Orthorhombic Cd6S3SeTe2 from first principles

This crystal was derived from Zn6S3SeTe2 (Pmm2; itself made from ZnS by substitution) by replacing Zn by Cd.

We optimised the atoms and lattice with plane-wave PBEsol in VASP, keeping the symmetry. We then ran the hybrid HSE06@PBE (GPAW) on the result. For comparison we relaxed it with the machine-learned potential MACE-MPA-0.

Computing times, on virtual CPUs of a shared server
Method | k-points | One run
PBEsol (VASP) | 6×6×2 | not given
GLLB-SC (GPAW) | 6×6×2 | 2.3 min on 4 CPUs
HSE06@PBE (GPAW) | 4×4×1 | 2.4 min on 4 CPUs
MACE-MPA-0 | n/a | under 1 s on 1 CPU
One run is the wall time to compute the 12-atom cell from scratch, at fixed geometry with those k-points, plus any analysis of its bands, orbitals and charges, which differs between methods.

Spin-orbit coupling is left out of the properties listed below, though the crystal holds Te. The formation energy's elemental references include the S8 molecule.

{"space_group": "Pmm2 (No. 25)", "abc_angstrom": [4.326, 4.327, 18.131], "angles": [90, 90, 90], "sites": [["S", "1b", 0, 0.5, 0.7515], ["S", "1b", 0, 0.5, 0.4092], ["S", "1c", 0.5, 0, 0.2602], ["Cd", "1a", 0, 0, 0.9934], ["Cd", "1d", 0.5, 0.5, 0.8265], ["Cd", "1a", 0, 0, 0.6761], ["Cd", "1d", 0.5, 0.5, 0.4845], ["Cd", "1a", 0, 0, 0.3346], ["Cd", "1d", 0.5, 0.5, 0.1849], ["Se", "1c", 0.5, 0, 0.9097], ["Te", "1c", 0.5, 0, 0.5803], ["Te", "1b", 0, 0.5, 0.0891]]}

Property | Method and value
Band gap (eV) | PBEsol gives 0.47, HSE06@PBE gives 1.30
Formation energy (eV/atom) | PBEsol gives −0.502, MACE-MPA-0 gives −0.569
Volume per atom (Å³) | PBEsol gives 28.28, MACE-MPA-0 gives 30.11
Bulk modulus (GPa) | MACE-MPA-0 gives 42

In PBEsol the gap is direct.

At 0 K, MACE-MPA-0 finds no imaginary vibration in a supercell of 48 atoms.